Crystal record: GdCu3Ga7 (R-3c)

The starting structure is that of ErAu3Al7 (R-3c), with Er replaced by Gd, Al replaced by Ga, and Au replaced by Cu.

Method
VASP relaxed the atoms and the lattice in PBE+U, with PBE PAW potentials (Cu, Ga_d, Gd), a 520 eV cutoff, Gaussian smearing of 0.1 eV, U = 6 eV on Gd f and 4×4×4 k-points along the computed cell's own vectors. The spins are collinear and spin–orbit coupling is left out, so no moment has an orbital part. An atom's moment is the part within a sphere round it, so the atoms' moments needn't add up to the cell's. In a test, a search of spin orders like the one below ended with antiparallel spins for three in four known antiferromagnets, and with parallel ones for seven in eight ferromagnets.

Computing times, on virtual CPUs of a shared Intel Xeon server
Method | k-points | Work | Runs | Total CPU time
PBE+U (VASP) | 4×4×4 | 1 cell of 22 atoms, relaxed | 3 | 14 h
A total includes any relaxation, mostly from another method's geometry, and further runs for band edges, spin states, other properties or references, whose cells and meshes can differ.

The PBE+U formation energy is against the pure elements, each relaxed by the same method, and has no fitted corrections. In a test on known compounds, such values lay typically 0.05 eV per atom from measured enthalpies, and over 0.18 in one case of ten. It doesn't show whether the crystal is stable against other compounds.

Structure
The crystal is trigonal, R-3c (No. 167, hexagonal axes), with a = 7.937 Å, c = 20.390 Å. These and the sites are of the conventional cell, and the computed one has 22 atoms.

Element | Site | Position | Spin moment in PBE+U (μB)
Cu | 18e | 0, 0.6806, 1/4 | −0.01
Ga | 36f | 0.2010, 0.2137, 0.1356 | −0.01
Ga | 6a | 0, 0, 1/4 | 0.00
Gd | 6b | 0, 0, 0 | 6.92

Results
Property | Method and value
Net spin moment of the 22-atom cell | PBE+U gives 14.19 μB
Formation energy | PBE+U gives −0.261 eV/atom
Volume | PBE+U gives 16.85 Å³ per atom

In PBE+U the state given has parallel spins, and no gap or one of under 0.1 eV. Its spins started with sizes of 7 μB on Gd. The crystal was first relaxed from a start with parallel spins, and one other pattern of signs was then tried at that geometry. The first state is the one given. The other had antiparallel spins that cancel, and lay within 1 meV per atom of Gd of it, above or below. So small a difference leaves the true order open. The relaxation kept the symmetry of the atoms and their starting spins. Any distortions of under 0.02 Å were then averaged out.